Relaxed structures: W2Mo2Se7Te

One point defect at a time was put into W2Mo2Se7Te: W-on-Mo antisite (site 1 of 2); W vacancy (next to 6 Se); H interstitial. The perfect cell has 36 atoms. Its lattice was held, and the atoms relaxed.

A neutral W-on-Mo antisite (site 1 of 2) in W2Mo2Se7Te (P3m1), 36-atom cell, relaxed in PBE+D3(BJ) (VASP):
{"group": "P31m", "cell": {"a": 5.727, "c": 25.755}, "sites": [["Mo", "1a", 0, 0, 0.8771], ["Mo", "2b", "1/3", "2/3", 0.3711], ["Mo", "2b", "1/3", "2/3", 0.8771], ["Se", "1a", 0, 0, 0.0589], ["Se", "1a", 0, 0, 0.1891], ["Se", "1a", 0, 0, 0.6958], ["Se", "2b", "1/3", "2/3", 0.0589], ["Se", "2b", "1/3", "2/3", 0.1891], ["Se", "2b", "1/3", "2/3", 0.6958], ["Se", "3c", 0, 0.6666, 0.3062], ["Se", "3c", 0, 0.6667, 0.9417], ["Se", "3c", 0, 0.6667, 0.8124], ["Se", "3c", 0, 0.6667, 0.4358], ["Te", "1a", 0, 0, 0.5566], ["Te", "2b", "1/3", "2/3", 0.5566], ["W", "1a", 0, 0, 0.371], ["W", "3c", 0, 0.6667, 0.124], ["W", "3c", 0, 0.6667, 0.6312]]}

A neutral W vacancy (next to 6 Se) in W2Mo2Se7Te (P3m1), 36-atom cell, relaxed in PBE+D3(BJ) (VASP):
{"group": "P31m", "cell": {"a": 5.727, "c": 25.755}, "sites": [["Mo", "3c", 0, 0.3341, 0.3704], ["Mo", "3c", 0, 0.3341, 0.8774], ["Se", "1a", 0, 0, 0.3058], ["Se", "1a", 0, 0, 0.435], ["Se", "1a", 0, 0, 0.8129], ["Se", "1a", 0, 0, 0.9419], ["Se", "2b", "1/3", "2/3", 0.3055], ["Se", "2b", "1/3", "2/3", 0.4352], ["Se", "2b", "1/3", "2/3", 0.8127], ["Se", "2b", "1/3", "2/3", 0.9423], ["Se", "3c", 0, 0.3333, 0.6964], ["Se", "3c", 0, 0.3347, 0.0596], ["Se", "3c", 0, 0.3354, 0.1877], ["Te", "3c", 0, 0.3333, 0.5572], ["W", "1a", 0, 0, 0.6319], ["W", "2b", "1/3", "2/3", 0.1234], ["W", "2b", "1/3", "2/3", 0.6319]]}

A neutral H interstitial in W2Mo2Se7Te (P3m1), 36-atom cell, spin-polarized, relaxed in PBE+D3(BJ) (VASP):
{"group": "P31m", "cell": {"a": 5.727, "c": 25.755}, "sites": [["H", "1a", 0, 0, 0.6279], ["Mo", "3c", 0, 0.6667, 0.8774], ["Mo", "3c", 0, 0.6667, 0.3712], ["Se", "3c", 0, 0.3333, 0.8127], ["Se", "3c", 0, 0.3333, 0.436], ["Se", "3c", 0, 0.3334, 0.9421], ["Se", "3c", 0, 0.3334, 0.3064], ["Se", "3c", 0, 0.6641, 0.6969], ["Se", "3c", 0, 0.6666, 0.0592], ["Se", "3c", 0, 0.6666, 0.1895], ["Te", "3c", 0, 0.6641, 0.5542], ["W", "3c", 0, 0.3333, 0.1243], ["W", "3c", 0, 0.336, 0.631]]}
